Relaxed structures: InAlP2

In InAlP2, one In atom in 6 (site 3 of 3) was replaced by Mg, Cd or Pb. All runs used one cell of 24 atoms, in which the atoms and the lattice relaxed.

InAlP2 (Pm), relaxed in r2SCAN+rVV10:
{"group": "Pm", "cell": {"a": 6.952, "b": 4.007, "c": 9.808, "beta": 90.04}, "sites": [["Al", "1a", 0.0007, 0, 0.0006], ["Al", "1b", 0.1611, 0.5, 0.6739], ["Al", "1b", 0.838, 0.5, 0.3267], ["In", "1a", 0.3267, 0, 0.3411], ["In", "1a", 0.6742, 0, 0.6589], ["In", "1b", 0.5022, 0.5, 0.9996], ["P", "1a", 0.0133, 0, 0.7585], ["P", "1a", 0.3174, 0, 0.0838], ["P", "1a", 0.683, 0, 0.3999], ["P", "1b", 0.1455, 0.5, 0.4325], ["P", "1b", 0.4872, 0.5, 0.7411], ["P", "1b", 0.8508, 0.5, 0.0834]]}

Mg substituting for In (site 3 of 3) in InAlP2 (Pm), 1 in 6, relaxed in r2SCAN:
24
Lattice="7.0284 3.9494 -0.0363 -7.0284 3.9494 0.0363 -0.0513 -3.9494 9.8714" pbc="T T T"
Al -7.006 3.949 0.037
Al 0.002 3.949 0.013
P -1.06 1.97 0.843
P 2.219 3.949 0.831
P -1.06 5.929 0.843
P -4.821 3.949 0.881
Mg 2.332 0 3.334
Al -1.129 1.995 3.252
Al -1.129 5.903 3.252
In 2.279 3.949 3.37
P -2.266 3.949 3.931
P -2.253 0 3.963
P 1.005 1.933 4.272
P -6.023 2.016 4.308
In -2.318 0 6.505
In -2.31 3.949 6.451
Al 1.085 -1.981 6.629
Al 1.085 1.981 6.629
P -3.662 1.986 7.339
P 3.367 1.964 7.303
P 0.038 0 7.5
P 0.024 3.949 7.494
In -3.538 -1.951 9.876
In -3.538 1.951 9.876

Mg substituting for In (site 3 of 3) in InAlP2 (Pm), 1 in 6, relaxed in PBEsol:
24
Lattice="7.0057 3.9348 -0.0372 -7.0057 3.9348 0.0372 -0.0525 -3.9348 9.8451" pbc="T T T"
Al -0.001 3.935 0.014
P -1.062 1.962 0.842
P 2.214 3.935 0.832
P -1.062 5.908 0.842
P -4.803 3.935 0.879
Al -1.126 1.987 3.243
Al -1.126 5.883 3.243
Mg 2.325 0 3.324
In 2.268 3.935 3.362
P -2.261 3.935 3.921
P -2.253 0 3.955
P 1.004 1.924 4.26
P -6.001 2.011 4.297
In -2.301 3.935 6.43
In -2.308 0 6.487
Al 1.082 -1.975 6.612
Al 1.082 1.975 6.612
P -3.644 1.98 7.322
P 3.362 1.955 7.284
P 0.037 0 7.481
P 0.019 3.935 7.473
In -3.528 -1.945 9.848
In -3.528 1.945 9.848
Al -7.039 0 9.881

Mg substituting for In (site 3 of 3) in InAlP2 (Pm), 1 in 6, relaxed in r2SCAN+rVV10:
24
Lattice="7.0127 3.937 -0.0371 -7.0127 3.937 0.0371 -0.0525 -3.937 9.8483" pbc="T T T"
Al -6.991 3.937 0.037
Al 0.001 3.937 0.013
P -1.058 1.964 0.841
P 2.214 3.937 0.83
P -1.058 5.911 0.841
P -4.81 3.937 0.881
Al -1.128 1.989 3.244
Al -1.128 5.885 3.244
Mg 2.327 0 3.326
In 2.273 3.937 3.363
P -2.263 3.937 3.92
P -2.251 0 3.953
P 1.003 1.925 4.262
P -6.01 2.012 4.299
In -2.305 3.937 6.434
In -2.312 0 6.489
Al 1.082 -1.975 6.614
Al 1.082 1.975 6.614
P -3.654 1.98 7.323
P 3.359 1.957 7.286
P 0.036 0 7.484
P 0.022 3.937 7.476
In -3.529 -1.945 9.854
In -3.529 1.945 9.854

Cd substituting for In (site 3 of 3) in InAlP2 (Pm), 1 in 6, relaxed in r2SCAN:
24
Lattice="7.0149 3.9696 -0.0488 -7.0149 3.9696 0.0488 -0.069 -3.9696 9.8702" pbc="T T T"
Al 0.003 3.97 0.01
Al -6.997 3.97 0.061
P -1.053 1.982 0.84
P 2.22 3.97 0.818
P -1.053 5.957 0.84
P -4.789 3.97 0.865
Al -1.146 1.998 3.238
Al -1.146 5.942 3.238
Cd 2.289 0 3.338
In 2.28 3.97 3.348
P -2.242 3.97 3.946
P -2.246 0 3.967
P -6.031 1.991 4.331
P 0.984 1.979 4.282
In -2.335 0 6.514
In -2.334 3.97 6.472
Al 1.068 -1.993 6.645
Al 1.068 1.993 6.645
P -3.66 1.993 7.334
P 3.355 1.976 7.286
P 0.028 0 7.497
P 0.016 3.97 7.505
In -3.55 -1.972 9.875
In -3.55 1.972 9.875

Cd substituting for In (site 3 of 3) in InAlP2 (Pm), 1 in 6, relaxed in PBEsol:
24
Lattice="6.9821 3.9574 -0.0464 -6.9821 3.9574 0.0464 -0.0656 -3.9574 9.8365" pbc="T T T"
Al -0.001 3.957 0.01
Al -6.966 3.957 0.058
P -1.053 1.976 0.837
P 2.213 3.957 0.818
P -1.053 5.939 0.837
P -4.765 3.957 0.875
Al -1.141 1.993 3.229
Al -1.141 5.922 3.229
Cd 2.276 0 3.328
In 2.265 3.957 3.339
P -2.246 3.957 3.932
P -2.24 0 3.955
P -5.992 1.993 4.307
P 0.99 1.964 4.26
In -2.316 3.957 6.447
In -2.319 0 6.489
Al 1.068 -1.987 6.619
Al 1.068 1.987 6.619
P -3.633 1.987 7.311
P 3.349 1.97 7.264
P 0.031 0 7.469
P 0.019 3.957 7.477
In -3.533 -1.965 9.84
In -3.533 1.965 9.84

Cd substituting for In (site 3 of 3) in InAlP2 (Pm), 1 in 6, relaxed in r2SCAN+rVV10:
24
Lattice="6.9966 3.9581 -0.0503 -6.9966 3.9581 0.0503 -0.0712 -3.9581 9.8442" pbc="T T T"
Al 0.003 3.958 0.01
Al -6.979 3.958 0.063
P -1.05 1.976 0.837
P 2.215 3.958 0.817
P -1.05 5.94 0.837
P -4.776 3.958 0.867
Al -1.144 1.992 3.228
Al -1.144 5.925 3.228
Cd 2.282 0 3.331
In 2.272 3.958 3.34
P -2.239 3.958 3.934
P -2.243 0 3.956
P -6.016 1.986 4.32
P 0.981 1.972 4.27
In -2.33 0 6.496
In -2.329 3.958 6.453
Al 1.064 -1.987 6.628
Al 1.064 1.987 6.628
P -3.652 1.988 7.316
P 3.345 1.971 7.265
P 0.026 0 7.477
P 0.014 3.958 7.486
In -3.542 -1.967 9.849
In -3.542 1.967 9.849

Pb substituting for In (site 3 of 3) in InAlP2 (Pm), 1 in 6, spin-polarized, relaxed in r2SCAN:
24
Lattice="7.0517 4.0263 -0.0072 -7.0517 4.0263 0.0072 -0.0102 -4.0263 9.8483" pbc="T T T"
Al 0.002 0 0.02
Al -0.009 4.026 0.001
P -1.074 2.01 0.806
P -4.82 4.026 0.78
P 2.216 4.026 0.807
P -1.074 6.042 0.806
Al -1.136 1.979 3.196
Al -1.136 6.073 3.196
In 2.273 4.026 3.344
Pb 2.416 0 3.446
P -2.273 0 3.929
P -1.989 4.026 3.994
P -6.102 1.957 4.286
P 0.949 2.069 4.279
In -2.32 0 6.487
In -2.271 4.026 6.52
Al 1.111 -2.019 6.646
Al 1.111 2.019 6.646
P -3.638 2.023 7.275
P 3.414 2.003 7.268
P 0.063 0 7.462
P 0.091 4.026 7.503
In -3.536 2.02 9.827
In 3.516 2.006 9.819

Pb substituting for In (site 3 of 3) in InAlP2 (Pm), 1 in 6, spin-polarized, relaxed in PBEsol:
24
Lattice="7.0211 4.0149 -0.0045 -7.0211 4.0149 0.0045 -0.0065 -4.0149 9.811" pbc="T T T"
Al 0.001 0 0.027
P -1.08 2.005 0.795
P -4.797 4.015 0.794
P 2.206 4.015 0.803
P -1.08 6.025 0.795
Al -1.135 1.965 3.176
Al -1.135 6.065 3.176
In 2.254 4.015 3.329
Pb 2.426 0 3.451
P -2.276 0 3.915
P -1.959 4.015 3.987
P -6.075 1.955 4.261
P 0.947 2.06 4.257
In -2.305 0 6.46
In -2.249 4.015 6.502
Al 1.111 -2.012 6.62
Al 1.111 2.012 6.62
P -3.612 2.018 7.246
P 3.409 1.997 7.242
P 0.065 0 7.428
P 0.102 4.015 7.478
Al -0.022 0 9.81
In -3.525 2.012 9.787
In 3.497 2.003 9.783

Pb substituting for In (site 3 of 3) in InAlP2 (Pm), 1 in 6, spin-polarized, relaxed in r2SCAN+rVV10:
24
Lattice="7.0347 4.0144 -0.0074 -7.0347 4.0144 0.0074 -0.0105 -4.0144 9.8148" pbc="T T T"
Al 0.003 0 0.024
Al -0.011 4.014 0
P -1.075 2.004 0.799
P -4.808 4.014 0.791
P 2.209 4.014 0.803
P -1.075 6.024 0.799
Al -1.135 1.97 3.181
Al -1.135 6.059 3.181
In 2.263 4.014 3.332
Pb 2.42 0 3.448
P -2.274 0 3.913
P -1.974 4.014 3.982
P -6.09 1.954 4.269
P 0.945 2.061 4.261
In -2.314 0 6.464
In -2.262 4.014 6.501
Al 1.108 -2.012 6.622
Al 1.108 2.012 6.622
P -3.629 2.017 7.248
P 3.406 1.997 7.241
P 0.062 0 7.435
P 0.095 4.014 7.48
In -3.529 2.013 9.794
In 3.506 2.001 9.787
